WMoCAl (P3m1)

This crystal was derived from WMoCSi (P3m1; itself made from MoC by substitution) by replacing Si by Al.

How was it computed?
The geometry is from PBEsol (420 eV cutoff) under symmetry constraints. Values from the machine-learned potential MACE-MPA-0 follow a separate relaxation.

Computing times, on virtual CPUs of a shared Intel Xeon (Granite Rapids) server
Method | k-points | One run
PBEsol | 16×16×6 | 39 s on 1 CPU
r2SCAN | 16×16×6 | 59 s on 1 CPU
MACE-MPA-0 | n/a | under 1 s on 1 CPU
One run is the wall time to compute the 4-atom cell from scratch, at fixed geometry with those k-points, plus any analysis of its bands, orbitals and charges, which differs between methods.

The formation energy's elemental references include diamond-cubic C. The plasma energy is the unscreened one, from the bands' slopes on the Fermi surface, which was sampled on a fine grid of its own, and not on the k-mesh. It is not the plasmon's energy, which is shifted by transitions between bands. Among metals that have been measured, Drude fits to optical data mostly come within 10% of such values for simple and noble metals. They are up to about 40% lower for transition metals and their compounds, and lower still for strongly correlated ones. The mean over directions is a root mean square, and can be far from the value in any one direction: here the values in the basal plane and along c differ by a factor of up to 1.7. Spin-orbit coupling can matter with W: in tests on metals with 5d elements, it lowered the plasma energy by 5% typically and 17% at most. The resistivity is only the part that phonons cause in a perfect, ordered crystal, by the Boltzmann equation with harmonic phonons and no thermal expansion. In tests, half of 39 compounds measured 1.2 to 2 times PBEsol's, in part from their defects. A third measured more, carbides often several times as much, and a few somewhat less. Spin-orbit coupling is left out, and can matter with W: in tests with Ta, W, Re, Ir and Pt, leaving it out put the resistivity 4 to 36% low. The mean over directions is the inverse of the mean conductivity, and is near a polycrystal's value.

Where are the atoms?
{"space_group": "P3m1 (No. 156)", "abc_angstrom": [2.889, 2.889, 7.147], "angles": [90, 90, 120], "sites": [["C", "1b", 0.3333, 0.6667, 0.2512], ["Al", "1b", 0.3333, 0.6667, 0.7478], ["Mo", "1a", 0, 0, 0.4431], ["W", "1a", 0, 0, 0.0579]]}

What does the calculation predict?
Property | PBEsol | MACE-MPA-0
Formation energy (eV/atom) | −0.084 | −0.065
Volume per atom (Å³) | 12.92 | 13.14
Resistivity from phonons at 300 K (mean over directions), in μΩ cm | 31.8 | n/a
Drude plasma energy (mean over directions), in eV | 4.19 | n/a

It has no band gap in PBEsol, and the states at the Fermi level are mainly Mo d and W d.

What is known of its stability?
At 0 K, PBEsol finds no imaginary vibration in a supercell of 72 atoms.